Relaxed structures: Zr3MoC4

A uniaxial stress strained Zr3MoC4 along [001]. Positive strain is tensile. Indices refer to the conventional cell of the ordered crystal (C2/m). On the cubic axes of the simpler crystal in which Zr and Mo aren't told apart, [001] is of the type <211>. The atoms and the rest of the lattice relaxed, so that the only stress is the imposed one.

Zr3MoC4 (C2/m), relaxed in r2SCAN (VASP):
{"group": "C2/m", "cell": {"a": 10.822, "b": 3.261, "c": 5.641, "beta": 100.05}, "sites": [["C", "4i", 0.1194, 0, 0.3818], ["C", "4i", 0.1222, 0.5, 0.8651], ["Mo", "2d", 0, 0.5, 0.5], ["Zr", "2a", 0, 0, 0], ["Zr", "4i", 0.2477, 0.5, 0.2517]]}

Zr3MoC4 (C2/m), relaxed in PBE (SIESTA):
{"group": "C2/m", "cell": {"a": 10.833, "b": 3.264, "c": 5.646, "beta": 100.04}, "sites": [["C", "4i", 0.1195, 0, 0.3817], ["C", "4i", 0.1222, 0.5, 0.8652], ["Mo", "2d", 0, 0.5, 0.5], ["Zr", "2a", 0, 0, 0], ["Zr", "4i", 0.2476, 0.5, 0.2515]]}

Zr3MoC4 (C2/m), +1.5% uniaxial strain along [001], relaxed in PBEsol (VASP):
{"group": "C2/m", "cell": {"a": 10.707, "b": 3.224, "c": 5.679, "beta": 100.39}, "sites": [["C", "4i", 0.119, 0, 0.3824], ["C", "4i", 0.122, 0.5, 0.8645], ["Mo", "2d", 0, 0.5, 0.5], ["Zr", "2a", 0, 0, 0], ["Zr", "4i", 0.2479, 0.5, 0.252]]}

Zr3MoC4 (C2/m), +1.5% uniaxial strain along [001], relaxed in r2SCAN (VASP):
{"group": "C2/m", "cell": {"a": 10.794, "b": 3.251, "c": 5.725, "beta": 100.31}, "sites": [["C", "4i", 0.1194, 0, 0.3822], ["C", "4i", 0.1222, 0.5, 0.8652], ["Mo", "2d", 0, 0.5, 0.5], ["Zr", "2a", 0, 0, 0], ["Zr", "4i", 0.2483, 0.5, 0.2523]]}

Zr3MoC4 (C2/m), +1.5% uniaxial strain along [001], relaxed in PBE (SIESTA):
{"group": "C2/m", "cell": {"a": 10.804, "b": 3.255, "c": 5.731, "beta": 100.34}, "sites": [["C", "4i", 0.1194, 0, 0.382], ["C", "4i", 0.1222, 0.5, 0.8653], ["Mo", "2d", 0, 0.5, 0.5], ["Zr", "2a", 0, 0, 0], ["Zr", "4i", 0.2482, 0.5, 0.2521]]}

Zr3MoC4 (C2/m), +3% uniaxial strain along [001], relaxed in PBEsol (VASP):
{"group": "C2/m", "cell": {"a": 10.677, "b": 3.216, "c": 5.763, "beta": 100.67}, "sites": [["C", "4i", 0.119, 0, 0.3828], ["C", "4i", 0.122, 0.5, 0.8644], ["Mo", "2d", 0, 0.5, 0.5], ["Zr", "2a", 0, 0, 0], ["Zr", "4i", 0.2484, 0.5, 0.2526]]}

Zr3MoC4 (C2/m), +3% uniaxial strain along [001], relaxed in r2SCAN (VASP):
{"group": "C2/m", "cell": {"a": 10.765, "b": 3.243, "c": 5.81, "beta": 100.52}, "sites": [["C", "4i", 0.1193, 0, 0.3826], ["C", "4i", 0.1222, 0.5, 0.8653], ["Mo", "2d", 0, 0.5, 0.5], ["Zr", "2a", 0, 0, 0], ["Zr", "4i", 0.2489, 0.5, 0.253]]}

Zr3MoC4 (C2/m), +3% uniaxial strain along [001], relaxed in PBE (SIESTA):
{"group": "C2/m", "cell": {"a": 10.775, "b": 3.246, "c": 5.815, "beta": 100.57}, "sites": [["C", "4i", 0.1194, 0, 0.3824], ["C", "4i", 0.1222, 0.5, 0.8653], ["Mo", "2d", 0, 0.5, 0.5], ["Zr", "2a", 0, 0, 0], ["Zr", "4i", 0.2487, 0.5, 0.2528]]}

Zr3MoC4 (C2/m), +4.5% uniaxial strain along [001], relaxed in PBEsol (VASP):
{"group": "C2/m", "cell": {"a": 10.646, "b": 3.208, "c": 5.847, "beta": 100.88}, "sites": [["C", "4i", 0.119, 0, 0.3833], ["C", "4i", 0.122, 0.5, 0.8643], ["Mo", "2d", 0, 0.5, 0.5], ["Zr", "2a", 0, 0, 0], ["Zr", "4i", 0.249, 0.5, 0.2534]]}

Zr3MoC4 (C2/m), +4.5% uniaxial strain along [001], relaxed in r2SCAN (VASP):
{"group": "C2/m", "cell": {"a": 10.735, "b": 3.235, "c": 5.894, "beta": 100.66}, "sites": [["C", "4i", 0.1193, 0, 0.3832], ["C", "4i", 0.1222, 0.5, 0.8654], ["Mo", "2d", 0, 0.5, 0.5], ["Zr", "2a", 0, 0, 0], ["Zr", "4i", 0.2495, 0.5, 0.2538]]}

Zr3MoC4 (C2/m), +4.5% uniaxial strain along [001], relaxed in PBE (SIESTA):
{"group": "C2/m", "cell": {"a": 10.745, "b": 3.238, "c": 5.9, "beta": 100.74}, "sites": [["C", "4i", 0.1194, 0, 0.3829], ["C", "4i", 0.1221, 0.5, 0.8653], ["Mo", "2d", 0, 0.5, 0.5], ["Zr", "2a", 0, 0, 0], ["Zr", "4i", 0.2493, 0.5, 0.2536]]}

Zr3MoC4 (C2/m), +4.5% uniaxial strain along [001], other dimensions held, relaxed in PBEsol (VASP):
{"group": "C2/m", "cell": {"a": 10.752, "b": 3.233, "c": 5.847, "beta": 100.5}, "sites": [["C", "4i", 0.119, 0, 0.3831], ["C", "4i", 0.122, 0.5, 0.8644], ["Mo", "2d", 0, 0.5, 0.5], ["Zr", "2a", 0, 0, 0], ["Zr", "4i", 0.2489, 0.5, 0.2533]]}

Zr3MoC4 (C2/m), +4.5% uniaxial strain along [001], other dimensions held, relaxed in r2SCAN (VASP):
{"group": "C2/m", "cell": {"a": 10.838, "b": 3.261, "c": 5.894, "beta": 100.5}, "sites": [["C", "4i", 0.1194, 0, 0.383], ["C", "4i", 0.1222, 0.5, 0.8655], ["Mo", "2d", 0, 0.5, 0.5], ["Zr", "2a", 0, 0, 0], ["Zr", "4i", 0.2495, 0.5, 0.2536]]}

Zr3MoC4 (C2/m), +4.5% uniaxial strain along [001], other dimensions held, relaxed in PBE (SIESTA):
{"group": "C2/m", "cell": {"a": 10.849, "b": 3.264, "c": 5.9, "beta": 100.48}, "sites": [["C", "4i", 0.1194, 0, 0.3828], ["C", "4i", 0.1221, 0.5, 0.8653], ["Mo", "2d", 0, 0.5, 0.5], ["Zr", "2a", 0, 0, 0], ["Zr", "4i", 0.2493, 0.5, 0.2535]]}
